Hexagonal Mg4IrAuSn2 from first principles

This crystal was modelled from Mg4IrRhSn2 (P-6m2) by replacing Rh by Au.

r2SCAN: meta-GGA DFT (our DFT code), gave the structure
PBEsol: plane-wave DFT (our DFT code), relaxed for itself
PET-OMAD-S: machine-learned potential, relaxed for itself
rVV10: plane-wave DFT (VASP), relaxed for itself

Computing times, on virtual CPUs of a shared AMD EPYC server
Method | k-points | One run
r2SCAN (our DFT code) | 10×10×5 | 85 s on 1 CPU
r2SCAN (GPAW) | 10×10×5 | not given
PBEsol (our DFT code) | 10×10×5 | 42 s on 1 CPU
rVV10 (VASP) | 10×10×5 | not given
MS-PBEl (VASP) | 10×10×5 | not given
LAK (VASP) | 10×10×5 | not given
HSE06 (our DFT code) | 8×8×4 | 49 s on 6 CPUs
HISS (our DFT code) | 8×8×4 | 49 s on 6 CPUs
PET-OMAD-S | n/a | under 1 s on 1 CPU
One run is the wall time to compute the 8-atom cell from scratch, at fixed geometry with those k-points, plus any analysis of its bands, orbitals and charges, which differs between methods.

A machine-learned potential finds that this structure, once disturbed, distorts and gains at least 6 meV per atom. The density of states is a broadened average over interpolated bands, and can be 20% or more from the value at the Fermi level itself.

The crystal is hexagonal (P-6m2). Its primitive cell in POSCAR format:
Mg4IrAuSn2
1.0
4.6198 0 0
-2.3099 4.0009 0
0 0 8.6371
Mg Au Sn Ir
4 1 2 1
Direct
0 0 0.3369
0 0 0.6631
0.3333 0.6667 0.1865
0.3333 0.6667 0.8135
0 0 0
0.6667 0.3333 0
0.6667 0.3333 0.5
0.3333 0.6667 0.5

Property | r2SCAN | PBEsol | PET-OMAD-S | rVV10
Formation energy (eV/atom) | −0.365 | −0.360 | −0.359 | −0.295
Volume per atom (Å³) | 19.96 | 19.79 | 19.75 | 20.91
Bulk modulus (GPa) | n/a | 85 | 81 | n/a
Density of states at E_F (states/eV per atom) | 0.22 | 0.27 | n/a | 0.31
Highest phonon at Γ (cm⁻¹) | n/a | 301 | 302 | n/a

It has no band gap in r2SCAN. It has none in HSE06 or HISS either.

At 0 K, PBEsol finds it unstable, with imaginary vibration at the zone centre (down to 43i cm⁻¹).